Computed properties of Fe3Ge5Se2Te6 (Cm)

This crystal was modelled from Sn3Ge5Se2Te6 (Cm; itself made from GeTe by substitution) by replacing Sn by Fe.

How was it computed?
We optimised the atoms and lattice with plane-wave PBEsol in VASP, keeping the symmetry.

Computing times, on virtual CPUs of a shared Intel Xeon server
Method | k-points | One run
PBEsol (VASP) | 8×8×1 | not given
PBEsol+DMFT (w2dynamics) | 10×10×2 | 20 min on 16 CPUs
One run is the wall time to compute the 16-atom cell from scratch, at fixed geometry with those k-points, plus any analysis of its bands, orbitals and charges, which differs between methods. DMFT's k-points and times are for primitive cells, which can have fewer atoms, and one run covers its bands and all the iterations of its loop.

An atom moved by 1.4 Å as the cell relaxed, so its bonds may not be those that it was built with. The relaxed crystal lies within 0.1 Å of the higher symmetry P3m1. In a test of crystals so near a higher symmetry, about one in twenty had stopped over 1 meV per atom short of its minimum. The density of states is a broadened average over interpolated bands, and can be 20% or more from the value at the Fermi level itself. The spins were started parallel, and another order may lie lower.

What does the calculation predict?
Method | Formation energy (eV/atom) | Spin moment per atom (μB) | Volume per atom (Å³) | Density of states within 0.4 eV of E_F (states/eV per atom)
PBEsol | 0.034 | 0.33 | 22.28 | 0.66

It has no band gap in PBEsol, and the states at the Fermi level are mainly Fe d. r2SCAN in the program GPAW has no result, as it didn't converge within the allowed steps. The machine-learned potential PET-OMat-S has no result, as it relaxes the crystal to another structure. Dynamical mean-field theory (PBEsol+DMFT in w2dynamics; U = 6.6 eV and J = 0.82 eV on Fe d; a static U of 3 eV on Se p and 2 eV on Te p) describes the paramagnet at 600 K. Such results depend on U and J, and some true Mott insulators stay metals. The paramagnet is a metal whose quasiparticles are damped, so its mass enhancement is rough. It has a mass enhancement of 2.7 and unscreened d moments of up to 1.9 μB.

What is known of its stability?
In PBEsol it is unstable against its elements.

Where are the atoms?
The crystal is monoclinic (Cm). Its primitive cell in extended XYZ format, in Å:
16
Lattice="3.449 -1.991 0.0745 3.449 1.991 0.0745 -0.6023 0 25.938" pbc="T T T"
Ge 1.728 0 19.966
Ge 6.405 0 16.407
Ge 4.185 0 12.678
Ge 4.282 0 6.847
Ge 2.114 0 3.313
Se 1.965 0 8.418
Se 6.694 0 4.747
Fe 6.2 0 25.882
Fe 3.952 0 23.428
Fe 6.564 0 8.59
Te 1.627 0 24.628
Te 6.281 0 22.078
Te 4.061 0 18.432
Te 1.839 0 14.735
Te 6.515 0 11.193
Te 4.477 0 1.274